Relaxed structures: NbMoS4

A uniaxial stress strained a sheet of NbMoS4 in its plane, at right angles to a shortest lattice vector. Positive strain is tensile. The atoms and the rest of the lattice relaxed, so that the only stress is the imposed one.

A sheet of NbMoS4, -0.75% uniaxial strain in its plane, at right angles to a shortest lattice vector, relaxed in PBEsol (VASP):
6
Lattice="5.5622 0 0 0 3.2393 0 0 0 16.1343" pbc="T T F"
S 3.677 0 6.529
S 0.953 1.62 6.504
Nb 0.022 0 8.065
Mo 2.771 1.62 8.065
S 3.677 0 9.601
S 0.953 1.62 9.627

A sheet of NbMoS4, +0.75% uniaxial strain in its plane, at right angles to a shortest lattice vector, relaxed in PBEsol (VASP):
6
Lattice="5.6463 0 0 0 3.2269 0 0 0 16.1343" pbc="T T F"
S 3.735 0 6.537
S 0.97 1.613 6.509
Nb 0.018 0 8.065
Mo 2.807 1.613 8.065
S 3.735 0 9.593
S 0.97 1.613 9.621

A sheet of NbMoS4, +1.5% uniaxial strain in its plane, at right angles to a shortest lattice vector, relaxed in PBEsol (VASP):
6
Lattice="5.6883 0 0 0 3.2212 0 0 0 16.1343" pbc="T T F"
S 3.763 0 6.541
S 0.979 1.611 6.512
Nb 0.016 0 8.065
Mo 2.825 1.611 8.065
S 3.763 0 9.589
S 0.979 1.611 9.618

A sheet of NbMoS4, +1.5% uniaxial strain in its plane, at right angles to a shortest lattice vector, other dimensions held, relaxed in PBEsol (VASP):
6
Lattice="5.6883 0 0 0 3.2332 0 0 0 16.1343" pbc="T T F"
S 3.763 0 6.543
S 0.978 1.617 6.515
Nb 0.017 0 8.065
Mo 2.826 1.617 8.065
S 3.763 0 9.587
S 0.978 1.617 9.616
